Crystal record: MgCdCu3Al (P63mc)

MgCdCu3Al was modelled from Mg2Cu3Ga (P63/mmc) by replacing 50% of the Mg by Cd in an ordered pattern, then replacing Ga by Al.

How was it computed?
r2SCAN: meta-GGA DFT, gave the structure
HSE06: hybrid DFT, relaxed for itself
PBEsol: plane-wave DFT, relaxed for itself

Computing times, on virtual CPUs of a shared AMD EPYC server
Method | k-points | One run
r2SCAN | 8×8×5 | 95 s on 1 CPU
PBEsol | 8×8×5 | 57 s on 1 CPU
HSE06 | 8×8×5 | 2.9 min on 12 CPUs
HSE12 | 8×8×5 | 3.5 min on 12 CPUs
One run is the wall time to compute the 12-atom cell from scratch, at fixed geometry with those k-points, plus any analysis of its bands, orbitals and charges, which differs between methods.

r2SCAN: This metal's shear constants change too much with the k-mesh or smearing to give. HSE06 tends to make a metal's bands too wide and its moments too large, so a GGA is often nearer to measurement. The density of states is a broadened average over interpolated bands, and can be 20% or more from the value at the Fermi level itself.

Where are the atoms?
The crystal is hexagonal (P63mc). Its primitive cell in POSCAR format:
MgCdCu3Al
1.0
5.062 0 0
-2.531 4.3838 0
0 0 7.8874
Cd Mg Cu Al
2 2 6 2
Direct
0.3333 0.6667 0.0616
0.6667 0.3333 0.5616
0.6667 0.3333 0.9339
0.3333 0.6667 0.4339
0.8297 0.6594 0.2508
0.1703 0.3406 0.7508
0.1703 0.8297 0.7508
0.8297 0.1703 0.2508
0.3406 0.1703 0.2508
0.6594 0.8297 0.7508
0 0 0.002
0 0 0.502

What does the calculation predict?
Property | r2SCAN | HSE06 | PBEsol
Formation energy (eV/atom) | −0.183 | −0.199 | −0.186
Volume per atom (Å³) | 14.59 | 15.03 | 14.40
Bulk modulus (GPa) | 106 | n/a | 108
Density of states within 0.4 eV of E_F (states/eV per atom) | 0.19 | 0.16 | 0.20
Highest phonon at Γ (cm⁻¹) | n/a | n/a | 385

It has no band gap in r2SCAN. It has none in HSE06 or HSE12 either.

What is known of its stability?
At 0 K, PBEsol finds no imaginary vibration at the zone centre.